Relaxed structures: CdSe

In CdSe, every Se atom was replaced by S or Te. Each began in the structure of CdSe, and the atoms and the lattice relaxed within its symmetry.

CdS (P63mc), relaxed in TPSS (VASP):
{"group": "P6_3mc", "cell": {"a": 4.211, "c": 6.818}, "sites": [["Cd", "2b", "1/3", "2/3", 0.9989], ["S", "2b", "1/3", "2/3", 0.3769]]}

CdTe (P63mc), relaxed in TPSS (VASP):
{"group": "P6_3mc", "cell": {"a": 4.674, "c": 7.64}, "sites": [["Cd", "2b", "1/3", "2/3", 0.0003], ["Te", "2b", "1/3", "2/3", 0.3756]]}

CdS (P63mc), held on the lattice of CdSe, relaxed in TPSS (VASP):
{"group": "P6_3mc", "cell": {"a": 4.39, "c": 7.135}, "sites": [["Cd", "2b", "1/3", "2/3", 0.9992], ["S", "2b", "1/3", "2/3", 0.3767]]}
